Relaxed structures from a DFT study of K on Bi's site in SrBi2Ta2O9 (Cmc21)

They can include metastable forms and reference structures, such as a clean host or a free molecule. Learned potentials proposed many of the starting structures, and made any amorphous part.

A periodic cell (35 Bi, 1 K, 162 O, 18 Sr and 36 Ta atoms, charge -2), relaxed in r2SCAN:
252
Lattice="12.5713 8.3291 0 12.5713 -8.3291 0 0 0 -16.6749" pbc="T T T"
K 4.614 1.356 -16.534
Bi 17.621 -1.255 -16.354
Bi 7.458 4.195 -16.35
Bi 7.522 -1.199 -16.329
Bi 20.122 1.543 -16.324
Bi 17.585 4.313 -16.339
O 10.477 -2.696 -15.535
O 14.669 -2.682 -15.529
O 2.169 0.088 -15.508
O 23.038 0.082 -15.532
O 10.45 2.86 -15.522
O 14.663 2.859 -15.54
O 10.87 -5.494 -15.41
O 14.374 -5.495 -15.4
O 10.873 0.059 -15.406
O 14.267 0.063 -15.41
O 10.883 5.614 -15.41
O 14.269 5.615 -15.402
O 6.296 -2.737 -15.15
O 18.823 -2.71 -15.157
O 18.874 0.071 -15.143
O 18.84 2.842 -15.143
O 6.262 -0.051 -15.025
O 6.397 2.873 -14.983
O 16.522 4.5 -14.162
O 12.567 -7.168 -14.111
O 12.581 -1.626 -14.089
O 8.635 -1.061 -14.107
O 16.519 -1 -14.121
O 21.201 1.768 -14.136
O 12.576 3.922 -14.091
O 8.644 4.586 -14.059
Ta 10.483 -6.924 -14.021
Sr 12.58 -4.154 -14.006
Ta 10.467 -1.374 -14.019
Ta 14.673 -1.373 -14.017
Ta 2.139 1.413 -13.985
Sr 12.568 1.402 -13.99
Ta 10.472 4.188 -14.015
Ta 14.68 4.18 -14.02
Sr 12.584 6.966 -13.987
O 3.945 1.769 -13.83
Bi 7.442 1.265 -13.681
Bi 17.608 -4.41 -13.622
Bi 7.531 -4.332 -13.569
Bi 20.11 -1.613 -13.575
Bi 5.092 -1.495 -13.631
Bi 17.605 1.197 -13.562
O 10.474 -2.859 -12.753
O 14.69 2.693 -12.758
O 14.684 -2.856 -12.748
O 2.066 -0.088 -12.733
O 23.041 -0.075 -12.75
O 10.461 2.704 -12.74
O 10.876 -5.604 -12.628
O 14.208 -5.591 -12.614
O 14.266 -0.052 -12.629
O 10.866 -0.048 -12.623
O 10.905 5.505 -12.627
O 14.291 5.496 -12.62
O 18.833 -2.882 -12.364
O 6.322 -2.831 -12.379
O 18.878 -0.094 -12.358
O 18.838 2.696 -12.366
O 6.233 -0.046 -12.325
O 6.3 2.688 -12.307
O 8.622 -4.548 -11.355
O 21.201 -1.783 -11.367
O 16.52 0.996 -11.355
O 16.501 -4.57 -11.296
O 12.555 -3.904 -11.29
O 3.95 -1.763 -11.259
O 12.585 1.636 -11.308
O 12.564 7.181 -11.288
Sr 12.564 -6.958 -11.214
Ta 10.473 -4.171 -11.244
Ta 14.673 -4.181 -11.242
Ta 2.115 -1.4 -11.232
Sr 12.572 -1.391 -11.218
O 8.622 1.006 -11.237
Ta 10.449 1.377 -11.241
Ta 14.672 1.381 -11.244
Sr 12.572 4.155 -11.215
Ta 10.472 6.927 -11.245
Bi 7.541 -1.159 -10.806
Bi 17.613 -1.215 -10.797
Bi 5.021 1.563 -10.819
Bi 20.105 1.584 -10.783
Bi 7.516 4.322 -10.813
Bi 17.609 4.394 -10.797
O 10.438 -2.692 -9.971
O 14.679 -2.692 -9.972
O 2.11 0.083 -9.96
O 23.012 0.079 -9.972
O 10.473 2.859 -9.965
O 14.697 2.862 -9.976
O 10.868 -5.499 -9.851
O 14.25 -5.497 -9.842
O 10.897 0.055 -9.849
O 14.274 0.059 -9.849
O 10.866 5.607 -9.846
O 14.249 5.605 -9.845
O 6.316 -2.668 -9.584
O 18.846 -2.687 -9.589
O 6.264 0.1 -9.567
O 18.872 0.093 -9.583
O 6.292 2.866 -9.578
O 18.838 2.883 -9.582
O 8.627 -0.983 -8.567
O 16.523 -1 -8.566
O 21.189 1.779 -8.569
O 16.521 4.564 -8.581
O 12.56 -7.188 -8.532
Ta 10.466 -6.926 -8.466
Ta 14.672 -6.918 -8.463
O 12.573 -1.632 -8.533
Ta 10.467 -1.364 -8.47
Ta 14.676 -1.372 -8.47
O 3.939 1.79 -8.532
O 12.576 3.922 -8.526
Ta 10.465 4.181 -8.465
Ta 14.677 4.186 -8.47
O 8.621 4.551 -8.547
Sr 12.565 -4.147 -8.446
Sr 12.572 1.405 -8.446
Sr 12.57 6.954 -8.444
Bi 7.536 -4.336 -8.006
Bi 17.594 -4.346 -8.015
Bi 5.045 -1.551 -8.013
Bi 20.114 -1.579 -8
Bi 7.536 1.226 -8.023
Bi 17.608 1.204 -7.998
O 14.688 -2.852 -7.197
O 10.456 -2.85 -7.196
O 2.111 -0.07 -7.184
O 23.024 -0.075 -7.193
O 10.455 2.703 -7.19
O 14.696 2.701 -7.199
O 10.874 -5.605 -7.074
O 14.253 -5.602 -7.067
O 14.268 -0.052 -7.074
O 10.877 -0.049 -7.071
O 10.882 5.502 -7.071
O 14.275 5.502 -7.07
O 6.299 -2.866 -6.811
O 18.841 -2.87 -6.802
O 6.272 -0.075 -6.808
O 18.875 -0.095 -6.798
O 6.299 2.692 -6.817
O 18.847 2.684 -6.801
O 8.626 -4.548 -5.79
O 16.518 -4.541 -5.803
O 12.574 -3.916 -5.762
O 3.951 -1.77 -5.785
O 21.201 -1.763 -5.798
O 8.624 1.009 -5.788
O 16.52 1.007 -5.793
O 12.572 1.64 -5.766
O 12.576 7.192 -5.761
Sr 12.574 -6.946 -5.663
Ta 10.474 -4.173 -5.691
Ta 14.675 -4.171 -5.691
Ta 2.106 -1.396 -5.688
Sr 12.57 -1.394 -5.67
Ta 10.468 1.382 -5.689
Ta 14.673 1.383 -5.693
Sr 12.574 4.158 -5.667
Ta 10.476 6.932 -5.688
Bi 7.557 -1.187 -5.211
Bi 17.614 -1.214 -5.208
Bi 5.044 1.565 -5.234
Bi 20.117 1.575 -5.213
Bi 7.544 4.337 -5.223
Bi 17.608 4.352 -5.215
O 10.473 -2.7 -4.421
O 14.686 -2.689 -4.42
O 2.12 0.076 -4.403
O 23.042 0.082 -4.416
O 10.46 2.86 -4.411
O 14.678 2.86 -4.421
O 10.884 -5.494 -4.296
O 14.28 -5.49 -4.29
O 10.875 0.064 -4.296
O 14.264 0.066 -4.298
O 10.885 5.615 -4.293
O 14.265 5.612 -4.293
O 6.318 2.856 -4.057
O 6.308 -2.674 -4.024
O 18.866 -2.674 -4.025
O 6.266 0.1 -4.029
O 18.869 0.107 -4.019
O 18.853 2.881 -4.02
O 8.631 -1.045 -3.066
O 12.589 -7.173 -2.978
O 12.565 -1.613 -3.001
O 16.516 -1.004 -3.004
O 3.966 1.769 -3.007
O 21.206 1.767 -3.013
O 12.569 3.923 -2.978
O 16.522 4.522 -3.03
O 8.634 4.574 -3.021
Ta 10.485 -6.922 -2.906
Ta 14.692 -6.919 -2.909
Sr 12.58 -4.145 -2.88
Ta 10.471 -1.373 -2.914
Ta 14.662 -1.364 -2.914
Sr 12.563 1.404 -2.885
Ta 10.476 4.186 -2.905
Ta 14.675 4.184 -2.908
Sr 12.582 6.963 -2.878
Bi 7.552 -4.338 -2.421
Bi 17.625 -4.313 -2.418
Bi 5.064 -1.55 -2.447
Bi 20.135 -1.556 -2.41
Bi 17.6 1.219 -2.429
Bi 7.518 1.259 -2.399
O 10.472 -2.853 -1.639
O 14.613 -2.827 -1.642
O 2.144 -0.054 -1.614
O 23.061 -0.073 -1.642
O 10.438 2.706 -1.63
O 14.671 2.706 -1.638
O 10.887 -5.605 -1.517
O 14.306 -5.599 -1.504
O 10.849 -0.051 -1.512
O 14.257 -0.043 -1.521
O 10.889 5.504 -1.512
O 14.281 5.508 -1.515
O 6.329 -0.158 -1.294
O 6.4 2.806 -1.296
O 6.286 -2.9 -1.244
O 18.834 -2.815 -1.225
O 18.873 -0.08 -1.238
O 18.857 2.672 -1.242
O 16.54 -4.347 -0.308
O 21.206 -1.712 -0.264
O 8.632 -4.551 -0.241
O 12.572 -3.94 -0.183
O 3.954 -1.779 -0.216
O 8.607 1.028 -0.18
O 16.514 1.031 -0.249
O 12.557 1.637 -0.206
O 12.596 7.205 -0.194
Sr 12.597 -6.931 -0.09
Ta 10.481 -4.172 -0.126
Ta 14.705 -4.154 -0.133
Ta 2.111 -1.392 -0.113
Sr 12.572 -1.403 -0.103
Ta 10.464 1.381 -0.12
Ta 14.668 1.379 -0.129
Sr 12.577 4.161 -0.098
Ta 10.471 6.934 -0.126

A periodic cell (36 Bi, 162 O, 18 Sr and 36 Ta atoms), relaxed in r2SCAN:
252
Lattice="12.5713 8.3291 0 12.5713 -8.3291 0 0 0 -16.6749" pbc="T T T"
Bi 7.542 -1.211 -16.303
Bi 17.6 -1.211 -16.303
Bi 5.031 1.566 -16.302
Bi 20.111 1.566 -16.302
Bi 7.541 4.342 -16.303
Bi 17.601 4.342 -16.303
O 10.454 -2.698 -15.521
O 14.688 -2.698 -15.521
O 2.117 0.078 -15.52
O 23.025 0.077 -15.52
O 10.455 2.855 -15.52
O 14.688 2.855 -15.521
O 10.875 -5.499 -15.399
O 14.269 -5.499 -15.399
O 10.876 0.054 -15.398
O 14.267 0.055 -15.398
O 10.875 5.606 -15.399
O 14.268 5.606 -15.399
O 6.3 -2.683 -15.107
O 18.842 -2.683 -15.107
O 6.272 0.094 -15.106
O 18.87 0.094 -15.106
O 6.301 2.87 -15.106
O 18.842 2.871 -15.106
O 12.571 -7.187 -14.085
O 12.571 -1.635 -14.085
O 8.623 -1.002 -14.112
O 16.519 -1.002 -14.112
O 3.948 1.775 -14.112
O 21.194 1.775 -14.113
O 12.571 3.919 -14.085
O 8.623 4.551 -14.112
O 16.52 4.551 -14.112
Ta 10.471 -6.927 -14.012
Ta 14.672 -6.927 -14.011
Sr 12.571 -4.155 -13.989
Ta 10.471 -1.375 -14.011
Ta 14.671 -1.374 -14.011
Sr 12.571 1.399 -13.989
Ta 10.471 4.179 -14.011
Ta 14.672 4.179 -14.011
Sr 12.571 6.951 -13.989
Bi 7.54 -4.34 -13.523
Bi 17.602 -4.339 -13.523
Bi 5.032 -1.564 -13.523
Bi 20.111 -1.564 -13.523
Bi 7.541 1.212 -13.523
Bi 17.601 1.212 -13.523
O 10.455 -2.856 -12.74
O 14.687 -2.857 -12.742
O 2.116 -0.079 -12.74
O 23.027 -0.078 -12.74
O 10.455 2.697 -12.741
O 14.687 2.696 -12.742
O 10.875 -5.607 -12.621
O 14.268 -5.608 -12.621
O 10.876 -0.056 -12.62
O 14.267 -0.057 -12.619
O 10.875 5.498 -12.621
O 14.268 5.497 -12.62
O 6.302 -2.868 -12.327
O 18.841 -2.868 -12.327
O 6.271 -0.092 -12.327
O 18.871 -0.092 -12.327
O 6.301 2.685 -12.328
O 18.841 2.685 -12.328
O 8.623 -4.553 -11.333
O 16.52 -4.552 -11.332
O 12.571 -3.923 -11.305
O 3.948 -1.776 -11.333
O 21.195 -1.776 -11.334
O 8.623 1.001 -11.332
O 16.519 1.001 -11.332
O 12.572 1.632 -11.305
O 12.571 7.184 -11.305
Sr 12.571 -6.951 -11.21
Ta 10.471 -4.177 -11.232
Ta 14.672 -4.177 -11.232
Sr 12.571 -1.399 -11.209
Ta 10.471 1.376 -11.232
Ta 14.671 1.376 -11.232
Sr 12.571 4.154 -11.21
Ta 10.471 6.929 -11.232
Ta 14.672 6.929 -11.232
Bi 7.542 -1.211 -10.744
Bi 17.6 -1.211 -10.744
Bi 5.031 1.566 -10.744
Bi 20.111 1.566 -10.744
Bi 7.541 4.342 -10.744
Bi 17.601 4.342 -10.744
O 10.454 -2.698 -9.962
O 14.688 -2.698 -9.963
O 2.117 0.078 -9.962
O 23.025 0.077 -9.961
O 10.455 2.855 -9.962
O 14.688 2.855 -9.963
O 10.875 -5.499 -9.841
O 14.269 -5.499 -9.841
O 10.876 0.054 -9.84
O 14.267 0.055 -9.84
O 10.875 5.606 -9.841
O 14.268 5.606 -9.841
O 6.3 -2.683 -9.549
O 18.842 -2.683 -9.548
O 6.272 0.094 -9.548
O 18.87 0.094 -9.548
O 6.301 2.87 -9.548
O 18.842 2.871 -9.548
O 8.623 -1.002 -8.554
O 16.519 -1.002 -8.553
O 3.948 1.775 -8.554
O 21.194 1.775 -8.555
O 8.623 4.551 -8.554
O 16.52 4.551 -8.553
O 12.571 -7.187 -8.527
Ta 10.471 -6.927 -8.453
Ta 14.672 -6.927 -8.453
O 12.571 -1.635 -8.527
Ta 10.471 -1.375 -8.453
Ta 14.671 -1.374 -8.453
O 12.571 3.919 -8.526
Ta 10.471 4.179 -8.453
Ta 14.671 4.179 -8.453
Sr 12.571 -4.155 -8.431
Sr 12.571 1.398 -8.43
Sr 12.571 6.951 -8.431
Bi 7.54 -4.34 -7.965
Bi 17.602 -4.339 -7.965
Bi 5.032 -1.564 -7.965
Bi 20.111 -1.564 -7.965
Bi 7.541 1.212 -7.965
Bi 17.601 1.212 -7.965
O 10.455 -2.856 -7.182
O 14.687 -2.857 -7.183
O 2.116 -0.079 -7.182
O 23.027 -0.078 -7.181
O 10.455 2.697 -7.182
O 14.687 2.696 -7.183
O 10.875 -5.607 -7.063
O 14.268 -5.608 -7.062
O 10.876 -0.056 -7.062
O 14.267 -0.057 -7.061
O 10.875 5.498 -7.062
O 14.268 5.497 -7.062
O 6.302 -2.868 -6.769
O 18.841 -2.868 -6.769
O 6.271 -0.092 -6.768
O 18.871 -0.092 -6.769
O 6.301 2.685 -6.77
O 18.841 2.685 -6.77
O 8.623 -4.553 -5.774
O 16.52 -4.552 -5.774
O 3.948 -1.776 -5.775
O 21.195 -1.776 -5.775
O 8.623 1.001 -5.774
O 16.519 1.001 -5.774
Sr 12.571 -6.951 -5.652
Ta 10.471 -4.177 -5.674
Ta 14.672 -4.177 -5.674
O 12.571 -3.923 -5.746
Sr 12.571 -1.399 -5.651
Ta 10.471 1.376 -5.674
Ta 14.671 1.376 -5.673
O 12.572 1.632 -5.747
Sr 12.571 4.154 -5.651
Ta 10.471 6.929 -5.674
Ta 14.672 6.929 -5.674
O 12.571 7.184 -5.746
Bi 7.542 -1.211 -5.186
Bi 17.6 -1.211 -5.186
Bi 5.031 1.566 -5.186
Bi 20.111 1.566 -5.186
Bi 7.541 4.342 -5.186
Bi 17.601 4.342 -5.186
O 10.454 -2.698 -4.404
O 14.688 -2.698 -4.405
O 2.117 0.078 -4.404
O 23.025 0.077 -4.403
O 10.455 2.855 -4.404
O 14.688 2.855 -4.405
O 10.875 -5.499 -4.283
O 14.269 -5.499 -4.282
O 10.876 0.054 -4.282
O 14.267 0.055 -4.281
O 10.875 5.606 -4.283
O 14.268 5.606 -4.282
O 6.3 -2.683 -3.99
O 18.842 -2.683 -3.99
O 6.272 0.094 -3.989
O 18.87 0.094 -3.99
O 6.301 2.87 -3.99
O 18.842 2.871 -3.99
O 12.571 -7.187 -2.968
O 12.571 -1.635 -2.968
O 8.623 -1.002 -2.995
O 16.519 -1.003 -2.995
O 3.948 1.775 -2.996
O 21.194 1.775 -2.996
O 12.571 3.919 -2.968
O 8.623 4.551 -2.995
O 16.52 4.551 -2.995
Ta 10.471 -6.927 -2.895
Ta 14.672 -6.927 -2.895
Sr 12.571 -4.155 -2.872
Ta 10.471 -1.375 -2.894
Ta 14.671 -1.374 -2.894
Sr 12.571 1.399 -2.872
Ta 10.471 4.179 -2.895
Ta 14.671 4.179 -2.894
Sr 12.571 6.951 -2.873
Bi 7.54 -4.34 -2.407
Bi 17.602 -4.339 -2.407
Bi 5.031 -1.564 -2.406
Bi 20.111 -1.564 -2.406
Bi 7.541 1.212 -2.406
Bi 17.601 1.212 -2.406
O 10.455 -2.856 -1.624
O 14.687 -2.857 -1.625
O 2.116 -0.079 -1.624
O 23.027 -0.078 -1.623
O 10.455 2.697 -1.624
O 14.687 2.696 -1.625
O 10.875 -5.607 -1.504
O 14.268 -5.608 -1.504
O 10.876 -0.056 -1.503
O 14.267 -0.057 -1.503
O 10.875 5.498 -1.504
O 14.268 5.497 -1.504
O 6.302 -2.868 -1.21
O 18.841 -2.868 -1.21
O 6.271 -0.092 -1.21
O 18.871 -0.092 -1.21
O 6.301 2.685 -1.211
O 18.841 2.685 -1.211
O 8.623 -4.553 -0.216
O 16.52 -4.552 -0.216
O 12.571 -3.923 -0.188
O 3.948 -1.776 -0.216
O 21.195 -1.776 -0.217
O 8.623 1.001 -0.216
O 16.519 1.001 -0.215
O 12.572 1.632 -0.188
O 12.572 7.184 -0.188
Sr 12.571 -6.951 -0.094
Ta 10.471 -4.177 -0.116
Ta 14.672 -4.177 -0.116
Sr 12.571 -1.399 -0.093
Ta 10.471 1.376 -0.115
Ta 14.671 1.376 -0.115
Sr 12.571 4.154 -0.093
Ta 10.471 6.929 -0.116
Ta 14.672 6.929 -0.116

A periodic cell (35 Bi, 1 K, 162 O, 18 Sr and 36 Ta atoms), relaxed in r2SCAN:
252
Lattice="12.5713 8.3291 0 12.5713 -8.3291 0 0 0 -16.6749" pbc="T T T"
K 4.468 1.207 -16.6
O 6.366 2.853 -16.425
Bi 7.775 4.549 -16.396
Bi 17.642 -1.281 -16.311
Bi 7.498 -1.234 -16.33
Bi 20.123 1.51 -16.308
Bi 17.58 4.266 -16.326
O 10.411 -2.693 -15.512
O 14.659 -2.691 -15.518
O 2.149 0.063 -15.482
O 23.061 0.095 -15.516
O 10.436 2.841 -15.526
O 14.656 2.842 -15.521
O 10.849 -5.492 -15.387
O 14.355 -5.51 -15.399
O 10.869 0.046 -15.39
O 14.266 0.049 -15.401
O 10.827 5.608 -15.413
O 14.257 5.597 -15.393
O 18.933 -2.699 -15.159
O 6.282 -2.785 -15.118
O 18.878 0.058 -15.105
O 18.831 2.812 -15.123
O 6.277 -0.087 -14.987
O 12.56 -7.168 -14.085
O 12.57 -1.641 -14.086
O 16.533 -1.041 -14.113
O 21.191 1.749 -14.116
O 12.549 3.929 -14.096
O 8.606 4.518 -14.112
O 16.514 4.484 -14.135
Ta 10.477 -6.927 -13.997
Sr 12.576 -4.169 -14.008
Ta 10.504 -1.385 -14
Ta 14.682 -1.376 -14.014
Ta 2.131 1.405 -13.975
Sr 12.58 1.402 -13.993
Ta 10.468 4.166 -14.01
Ta 14.674 4.17 -14.013
Sr 12.568 6.955 -13.975
O 8.653 -0.982 -13.942
O 3.94 1.805 -13.857
Bi 7.514 -4.353 -13.567
Bi 5.088 -1.534 -13.622
Bi 20.091 -1.588 -13.51
Bi 7.593 1.052 -13.544
Bi 17.6 1.2 -13.544
Bi 17.47 -4.391 -13.378
O 14.68 -2.86 -12.755
O 10.494 -2.872 -12.733
O 2.069 -0.089 -12.713
O 23.022 -0.084 -12.734
O 10.466 2.69 -12.745
O 14.657 2.69 -12.742
O 10.875 -5.604 -12.603
O 14.201 -5.599 -12.606
O 10.93 -0.053 -12.616
O 14.27 -0.056 -12.623
O 10.85 5.493 -12.625
O 14.284 5.489 -12.615
O 6.312 2.672 -12.407
O 6.318 -2.857 -12.347
O 18.783 -2.855 -12.302
O 6.274 -0.107 -12.277
O 18.862 -0.091 -12.324
O 18.828 2.681 -12.349
O 16.506 -4.508 -11.441
O 8.636 0.958 -11.413
O 8.605 -4.537 -11.314
O 12.592 -3.898 -11.273
O 21.182 -1.789 -11.312
O 16.519 1.01 -11.335
O 12.567 1.632 -11.284
O 12.546 7.157 -11.292
Sr 12.566 -6.982 -11.202
Ta 10.439 -4.184 -11.228
Ta 14.595 -4.171 -11.228
O 3.948 -1.775 -11.23
Sr 12.574 -1.386 -11.201
Ta 10.483 1.366 -11.242
Ta 14.676 1.375 -11.231
Sr 12.564 4.157 -11.21
Ta 10.464 6.921 -11.227
Ta 14.686 6.915 -11.224
Bi 5.075 1.487 -10.774
Bi 20.091 1.555 -10.758
Bi 7.537 4.338 -10.754
Bi 17.591 4.364 -10.777
Bi 7.557 -1.264 -10.744
Bi 17.598 -1.226 -10.748
O 10.446 -2.7 -9.963
O 14.71 -2.696 -9.964
O 23.019 0.076 -9.96
O 10.428 2.845 -9.969
O 14.688 2.854 -9.963
O 2.088 0.066 -9.946
O 10.885 -5.496 -9.842
O 14.305 -5.497 -9.838
O 10.859 0.05 -9.84
O 14.272 0.051 -9.84
O 10.862 5.595 -9.839
O 14.239 5.592 -9.836
O 6.303 -2.703 -9.55
O 6.288 0.068 -9.554
O 18.871 0.083 -9.551
O 6.303 2.848 -9.588
O 18.826 2.861 -9.562
O 18.834 -2.696 -9.546
O 3.963 1.734 -8.556
O 21.194 1.779 -8.561
O 8.61 4.543 -8.563
O 16.513 4.552 -8.559
O 12.572 -7.178 -8.522
Ta 10.47 -6.931 -8.455
O 12.572 -1.64 -8.534
Ta 10.47 -1.38 -8.452
Ta 14.675 -1.375 -8.45
O 8.62 -1.019 -8.534
O 16.521 -1.001 -8.53
O 12.557 3.906 -8.523
Ta 10.462 4.17 -8.456
Ta 14.668 4.179 -8.459
Sr 12.57 -4.165 -8.415
Ta 2.117 1.388 -8.448
Sr 12.567 1.396 -8.434
Sr 12.565 6.95 -8.435
Bi 7.535 -4.359 -7.992
Bi 17.612 -4.367 -7.963
Bi 5.023 -1.575 -7.972
Bi 20.108 -1.587 -7.969
Bi 7.548 1.199 -7.955
Bi 17.596 1.204 -7.98
O 10.46 -2.862 -7.182
O 14.679 -2.858 -7.185
O 2.121 -0.079 -7.167
O 23.027 -0.08 -7.185
O 10.44 2.689 -7.188
O 14.682 2.695 -7.184
O 10.872 -5.611 -7.061
O 14.28 -5.608 -7.064
O 10.877 -0.059 -7.065
O 14.26 -0.056 -7.062
O 10.863 5.494 -7.065
O 14.263 5.495 -7.063
O 6.299 -2.881 -6.777
O 18.834 -2.876 -6.769
O 6.276 -0.117 -6.783
O 18.865 -0.1 -6.774
O 6.31 2.672 -6.767
O 18.84 2.674 -6.781
O 8.618 -4.571 -5.78
O 16.528 -4.533 -5.777
O 3.946 -1.796 -5.778
O 21.196 -1.773 -5.763
O 8.62 0.984 -5.785
O 16.515 1.005 -5.777
O 12.563 1.634 -5.752
O 12.576 7.184 -5.751
Sr 12.576 -6.952 -5.659
Ta 10.463 -4.182 -5.678
Ta 14.678 -4.179 -5.676
O 12.569 -3.928 -5.742
Sr 12.569 -1.403 -5.662
Ta 10.468 1.374 -5.676
Ta 14.668 1.378 -5.68
Sr 12.566 4.154 -5.658
Ta 10.472 6.925 -5.674
Ta 14.672 6.92 -5.672
Bi 7.533 -1.238 -5.237
Bi 17.599 -1.224 -5.221
Bi 20.112 1.56 -5.201
Bi 7.549 4.328 -5.156
Bi 17.604 4.313 -5.202
Bi 5.045 1.582 -5.122
O 10.428 -2.704 -4.407
O 14.687 -2.698 -4.407
O 2.124 0.059 -4.382
O 23.035 0.077 -4.407
O 14.668 2.85 -4.401
O 10.445 2.858 -4.406
O 10.874 -5.499 -4.283
O 14.28 -5.501 -4.286
O 10.87 0.06 -4.29
O 14.265 0.054 -4.287
O 10.893 5.608 -4.285
O 14.263 5.598 -4.281
O 6.305 -2.707 -4.005
O 18.857 -2.65 -4.012
O 6.282 0.059 -4.011
O 18.856 0.083 -3.997
O 18.842 2.851 -4
O 6.322 2.87 -3.939
O 12.584 -7.175 -2.985
O 12.545 -1.629 -3.018
O 8.64 -0.969 -3.001
O 16.517 -1.041 -2.966
O 21.194 1.739 -2.993
O 3.947 1.787 -2.98
O 12.562 3.923 -2.955
O 16.518 4.513 -3.006
O 8.635 4.597 -3.021
Ta 10.483 -6.921 -2.901
Ta 14.67 -6.925 -2.894
Sr 12.573 -4.156 -2.873
Ta 10.501 -1.383 -2.899
Ta 14.666 -1.37 -2.904
Sr 12.567 1.404 -2.883
Ta 10.47 4.183 -2.894
Ta 14.666 4.175 -2.895
Sr 12.577 6.957 -2.877
Bi 20.118 -1.469 -2.497
Bi 7.547 -4.375 -2.401
Bi 17.598 -4.25 -2.367
Bi 5.045 -1.612 -2.443
Bi 7.628 1.064 -2.408
Bi 17.577 1.207 -2.402
O 10.458 -2.853 -1.62
O 14.558 -2.824 -1.629
O 2.132 -0.051 -1.584
O 23.094 -0.066 -1.636
O 10.429 2.694 -1.626
O 14.671 2.702 -1.618
O 10.873 -5.604 -1.506
O 14.262 -5.602 -1.499
O 10.907 -0.059 -1.516
O 14.246 -0.043 -1.518
O 10.858 5.503 -1.494
O 14.273 5.507 -1.505
O 6.34 -0.221 -1.278
O 6.277 -2.93 -1.216
O 18.917 -2.815 -1.247
O 18.861 -0.094 -1.228
O 18.84 2.649 -1.217
O 6.377 2.726 -1.214
O 16.497 -4.344 -0.366
O 8.653 0.894 -0.254
O 8.614 -4.576 -0.229
O 3.951 -1.786 -0.196
O 21.201 -1.594 -0.249
O 16.512 1.008 -0.231
O 12.555 1.628 -0.188
O 12.583 7.19 -0.175
Sr 12.583 -6.934 -0.072
Ta 10.459 -4.179 -0.108
Ta 14.673 -4.162 -0.122
O 12.544 -3.94 -0.147
Sr 12.579 -1.411 -0.093
Ta 23.076 -1.364 -0.119
Ta 10.482 1.362 -0.118
Ta 14.668 1.368 -0.121
Sr 12.562 4.151 -0.092
Ta 14.679 6.916 -0.1
